Relaxed structures: AlBN2

In AlBN2, every Al atom was replaced by Sc, In or Sb. Each began in the structure of AlBN2, and the atoms and the lattice relaxed within its symmetry.

SbBN2 (P-3m1), held on the lattice of AlBN2, relaxed in rev-vdW-DF2 (VASP):
{"group": "P-3m1", "cell": {"a": 2.875, "c": 13.844}, "sites": [["B", "2c", 0, 0, 0.1019], ["N", "2d", "1/3", "2/3", 0.2807], ["N", "2d", "1/3", "2/3", 0.8983], ["Sb", "2c", 0, 0, 0.3662]]}
